Crystal record: W8SiC3 (R-3m)

This crystal was modelled from Ti8SiC3 (R-3m; itself made from Ti2C by substitution) by replacing Ti by W.

How was it computed?
The geometry is from r2SCAN (VASP, 520 eV cutoff) under symmetry constraints. Values from PBEsol (GPAW) and the machine-learned potential SevenNet-l3i5 follow a separate relaxation.

Computing times, on virtual CPUs of a shared Intel Xeon server
Method | k-points | One run
r2SCAN (VASP) | 7×7×7 | not given
PBEsol (GPAW) | 7×7×7 | 2 min on 8 CPUs
rMS-RPBEl (VASP) | 7×7×7 | not given
r2SCAN+rVV10 (VASP) | 7×7×7 | not given
SevenNet-l3i5 | n/a | under 1 s on 1 CPU
One run is the wall time to compute the 12-atom cell from scratch, at fixed geometry with those k-points, plus any analysis of its bands, orbitals and charges, which differs between methods.

The formation energy's elemental references include diamond-cubic C. Optical values are for the mean permittivity over polarisations, from direct transitions, broadened by 0.1 eV or more, and lack excitons, local fields and phonons. They have a k-mesh of their own (10×10×10), which can leave them a few per cent off. Free electrons have Gaussian fillings of 0.2 eV here, and an assumed damping of 0.1 eV. In tests on known metals, the reflectance of orange or red light was typically 5 points off, but up to 30 in coloured ones such as copper and gold. In tests on known crystals, the index and extinction at 193 nm were typically 0.1 off, and at times 0.6. The density of states is a broadened average over interpolated bands, and can be 20% or more from the value at the Fermi level itself.

Where are the atoms?
data_W8SiC3
_symmetry_space_group_name_H-M 'R-3m'
_symmetry_Int_Tables_number 166
_cell_length_a 6.063
_cell_length_b 6.063
_cell_length_c 15.124
_cell_angle_alpha 90
_cell_angle_beta 90
_cell_angle_gamma 120
loop_
_atom_site_label
_atom_site_fract_x
_atom_site_fract_y
_atom_site_fract_z
C1 0 0.5 0.5
Si1 0 0 0
W1 0 0 0.2487
W2 0.181 0.3621 0.0891

What does the calculation predict?
Property | r2SCAN | PBEsol | SevenNet-l3i5
Formation energy (eV/atom) | 0.334 | 0.262 | 0.226
Volume per atom (Å³) | 13.37 | 13.19 | 13.50
Reflectance at 589 nm (%) | 53.5 | 51.0 | n/a
Refractive index at 589 nm | 3.04 | 2.93 | n/a
Extinction coefficient at 193 nm | 2.70 | 2.45 | n/a
Bulk modulus (GPa) | n/a | n/a | 289
Density of states within 0.4 eV of E_F (states/eV per atom) | 0.57 | 0.60 | n/a

It has no band gap in r2SCAN, and the states at the Fermi level are mainly W d. In VASP, PBEsol gives an extinction coefficient at 193 nm of 2.65 (while in GPAW it gives 2.45).

What is known of its stability?
At 0 K, SevenNet-l3i5 finds no imaginary vibration at the zone centre. In r2SCAN it is unstable against its elements.